Orthorhombic TaMo2N from first principles

TaMo2N was modelled from TaV2N (C2/m) by replacing V by Cr, then replacing Cr by Mo.

r2SCAN: meta-GGA DFT (our DFT code), gave the structure
HSE06: hybrid DFT (our DFT code), relaxed for itself
PBEsol: plane-wave DFT (our DFT code), relaxed for itself
RPA@r2SCAN: random-phase approximation (VASP), at the r2SCAN geometry

Computing times, on virtual CPUs of a shared AMD EPYC server
Method | k-points | One run
r2SCAN (our DFT code) | 10×10×13 | 36 s on 1 CPU
r2SCAN (VASP) | 10×10×13 | not given
PBEsol (our DFT code) | 10×10×13 | 23 s on 1 CPU
r2SCAN+rVV10 (our DFT code) | 10×10×13 | 25 s on 1 CPU
MS1 (VASP) | 10×10×13 | not given
HSE06 (our DFT code) | 8×8×11 | 27 s on 4 CPUs
RPA@r2SCAN (VASP) | n/a | not given
PBEsol+DMFT (w2dynamics) | 16×12×12 | not given
One run is the wall time to compute the 4-atom cell from scratch, at fixed geometry with those k-points, plus any analysis of its bands, orbitals and charges, which differs between methods. The RPA's time for a cell covers about twenty starts of its program, on the primitive cell and several k-meshes, which count as one run. DMFT's k-points and times are for primitive cells, which can have fewer atoms, and one run covers its bands and all the iterations of its loop.

A machine-learned potential finds that this structure, once disturbed, distorts and gains at least 93 meV per atom. The RPA's numerical error is about 5 meV per atom in a crystal with a clear gap and 15 in one without, or at times three times that, so it doesn't resolve smaller differences. The Fermi velocity is from interpolated bands, which at times puts it 10 to 20% too low. HSE06 tends to make a metal's bands too wide and its moments too large, so a GGA is often nearer to measurement. The density of states is a broadened average over interpolated bands, and can be 20% or more from the value at the Fermi level itself.

data_TaMo2N
_symmetry_space_group_name_H-M 'Cmmm'
_symmetry_Int_Tables_number 65
_cell_length_a 4.444
_cell_length_b 8.251
_cell_length_c 3.022
_cell_angle_alpha 90
_cell_angle_beta 90
_cell_angle_gamma 90
loop_
_atom_site_label
_atom_site_fract_x
_atom_site_fract_y
_atom_site_fract_z
N1 0 0.5 0
Mo1 0 0.3282 0.5
Ta1 0 0 0

Property | r2SCAN | HSE06 | PBEsol | RPA@r2SCAN
Formation energy (eV/atom) | −0.301 | −0.262 | −0.353 | −0.237
Volume per atom (Å³) | 13.85 | 13.67 | 13.61 | n/a
Density of states at E_F (states/eV per atom) | 0.57 | 0.46 | 0.61 | n/a
Highest phonon at Γ (cm⁻¹) | 610 | 647 | 634 | n/a
Mean Fermi velocity (10⁵ m/s) | 4.4 | 5.5 | 4.2 | n/a

It has no band gap in r2SCAN, and the states at the Fermi level are mainly Mo d and Ta d. It has none in HSE06 either. Dynamical mean-field theory (PBEsol+DMFT in w2dynamics; U = 3.7 eV and J = 0.53 eV on Mo d; a static U of 6 eV on N p) describes the paramagnet at 600 K. Such results depend on U and J, and some true Mott insulators stay metals. The paramagnet is a Fermi liquid. It has a mass enhancement of 1.1 and no large unscreened d moment.

At 0 K, r2SCAN finds no imaginary vibration at the zone centre, though PBEsol finds it unstable against strain.